V2SSeTe2 (Cm)

V2SSeTe2 was modelled from Mo2SSeTe2 (Cm; itself made from MoTe2 by substitution) by replacing Mo by V.

The DFT code relaxed the cell in rVV10, with the DFT code's soft PAW datasets, plane waves to 420 eV, Gaussian smearing of 0.1 eV.

Computing times, on virtual CPUs of a shared Intel Xeon (Granite Rapids) server
Method | k-points | One run
rVV10 | 9×5×9 | 3.9 min on 16 CPUs
One run is the wall time to compute the 12-atom cell from scratch, at fixed geometry with those k-points, plus any analysis of its bands, orbitals and charges, which differs between methods.

The density of states is a broadened average over interpolated bands, and can be 20% or more from the value at the Fermi level itself. The formation energy's elemental references include the S8 molecule. Bulk V2SSeTe2 was computed with parallel spins. At its relaxed geometry under rVV10, the lower of two antiparallel starts ends within 15 meV per magnetic atom, so the true order is left open. The geometry comes from the rVV10 functional, which tends to make lattice constants too large, by up to about 3%.

The crystal is monoclinic (Cm). Its primitive cell in extended XYZ format, in Å:
12
Lattice="0 3.4728 0 -0.8779 0 5.9381 13.2105 -1.7364 0.513" pbc="T T T"
S 8.294 1.736 0.989
S 1.138 0 5.053
Se 11.304 1.736 1.414
Se 7.781 0 3.938
V 3.191 1.736 0.206
V 9.413 1.736 3.098
V 2.722 0 3.328
V 8.928 0 6.208
Te 1.137 1.736 1.99
Te 4.654 1.736 2.518
Te 4.366 0 5.517
Te 11.067 0 4.447

Property | rVV10
Formation energy (eV/atom) | −0.515
Spin moment per atom (μB) | 0.28
Volume per atom (Å³) | 22.83
Density of states within 0.4 eV of E_F (states/eV per atom) | 0.57

It has no band gap in rVV10, and the states at the Fermi level are mainly V d.